Relaxed structures: InGa5Te6

Sheets with different numbers of layers were taken from layered InGa5Te6, stacked as in the bulk. Each sheet stands free in vacuum, and its atoms and in-plane lattice relaxed.

InGa5Te6 (Cm), relaxed in r2SCAN+D3(BJ) (VASP):
{"group": "Cm", "cell": {"a": 17.743, "b": 4.121, "c": 10.7, "beta": 105.75}, "sites": [["Ga", "2a", 0.0596, 0.5, 0.0871], ["Ga", "2a", 0.1411, 0, 0.4175], ["Ga", "2a", 0.2391, 0, 0.2956], ["Ga", "2a", 0.2571, 0.5, 0.6998], ["Ga", "2a", 0.4352, 0, 0.9209], ["In", "2a", 0.3649, 0.5, 0.5799], ["Te", "2a", 0.0443, 0.5, 0.3297], ["Te", "2a", 0.149, 0, 0.052], ["Te", "2a", 0.1589, 0, 0.6719], ["Te", "2a", 0.3374, 0.5, 0.3083], ["Te", "2a", 0.3429, 0.5, 0.9455], ["Te", "2a", 0.4705, 0, 0.6919]]}

InGa5Te6 (Cm), relaxed in rev-vdW-DF2 (Quantum ESPRESSO):
{"group": "Cm", "cell": {"a": 17.47, "b": 4.168, "c": 10.62, "beta": 103.77}, "sites": [["Ga", "2a", 0.0599, 0.5, 0.0867], ["Ga", "2a", 0.1399, 0, 0.4199], ["Ga", "2a", 0.2409, 0, 0.2928], ["Ga", "2a", 0.2556, 0.5, 0.7024], ["Ga", "2a", 0.4345, 0, 0.9216], ["In", "2a", 0.3663, 0.5, 0.5772], ["Te", "2a", 0.0417, 0.5, 0.3337], ["Te", "2a", 0.152, 0, 0.0479], ["Te", "2a", 0.1555, 0, 0.6776], ["Te", "2a", 0.3397, 0.5, 0.9494], ["Te", "2a", 0.3417, 0.5, 0.3034], ["Te", "2a", 0.4725, 0, 0.6874]]}

A sheet of InGa5Te6 (Cm), 1 layer, relaxed in r2SCAN+D3(BJ) (VASP):
12
Lattice="12.0109 -0.0105 0 -0.7026 4.0583 0 0 0 18.5973" pbc="T T F"
Te 4.83 2.926 6.531
Te 9.16 1.586 7.41
Te 1.672 0.29 7.454
Ga 4.24 0.734 7.953
In 7.07 3.314 8.205
Ga 0.807 2.23 9.096
Ga 10.515 1.82 9.721
Ga 4.267 0.739 10.393
Ga 7.008 3.303 10.792
Te 2.426 2.51 11.207
Te 9.569 3.747 11.342
Te 6.284 1.088 12.093

A sheet of InGa5Te6 (Cm), 1 layer, relaxed in rev-vdW-DF2 (Quantum ESPRESSO):
12
Lattice="12.0853 -0.013 0 -0.7078 4.0882 0 0 0 18.5973" pbc="T T F"
Te 4.859 2.947 6.501
Te 1.675 0.29 7.423
Te 9.214 1.595 7.392
Ga 4.262 0.738 7.941
In 7.108 3.336 8.196
Ga 0.813 2.246 9.09
Ga 10.577 1.831 9.725
Ga 4.299 0.744 10.401
Ga 7.058 3.327 10.803
Te 2.438 2.527 11.227
Te 9.637 3.774 11.372
Te 6.325 1.095 12.125

A sheet of InGa5Te6 (Cm), 2 layers, relaxed in r2SCAN+D3(BJ) (VASP):
24
Lattice="12.0266 -0.0088 0 -0.703 4.0603 0 0 0 26.1093" pbc="T T F"
Te 4.815 2.925 6.411
Te 9.169 1.588 7.291
Te 1.657 0.287 7.357
Ga 4.231 0.732 7.837
In 7.07 3.315 8.067
Ga 0.794 2.228 8.997
Ga 10.513 1.82 9.611
Ga 4.269 0.739 10.276
Ga 6.993 3.302 10.65
Te 2.432 2.512 11.099
Te 9.545 3.744 11.222
Te 6.291 1.089 11.955
Te 0.854 0.148 14.161
Te 9.008 1.56 15.065
Te 4.448 2.861 15.066
Ga 11.58 2.005 15.574
In 3.065 0.531 15.856
Ga 8.13 3.499 16.707
Ga 5.829 3.1 17.357
Ga 11.603 2.009 18.016
Ga 3.022 0.523 18.44
Te 9.754 3.78 18.816
Te 5.589 0.968 18.978
Te 1.583 2.365 19.73

A sheet of InGa5Te6 (Cm), 2 layers, relaxed in rev-vdW-DF2 (Quantum ESPRESSO):
24
Lattice="12.1245 -0.0118 0 -0.7097 4.0991 0 0 0 26.1093" pbc="T T F"
Te 4.839 2.949 6.48
Te 1.658 0.287 7.43
Te 9.246 1.601 7.359
Ga 4.251 0.736 7.926
In 7.126 3.345 8.128
Ga 0.8 2.249 9.096
Ga 10.593 1.834 9.711
Ga 4.308 0.746 10.385
Ga 7.044 3.33 10.73
Te 2.452 2.536 11.223
Te 9.614 3.776 11.339
Te 6.355 1.1 12.071
Te 0.871 0.151 14.034
Te 9.077 1.572 14.937
Te 4.474 2.886 14.964
Ga 11.675 2.021 15.461
In 3.083 0.534 15.764
Ga 8.199 3.531 16.605
Ga 5.878 3.129 17.276
Ga 11.704 2.026 17.925
Ga 3.058 0.529 18.367
Te 9.837 3.814 18.738
Te 5.648 0.978 18.922
Te 1.597 2.388 19.668
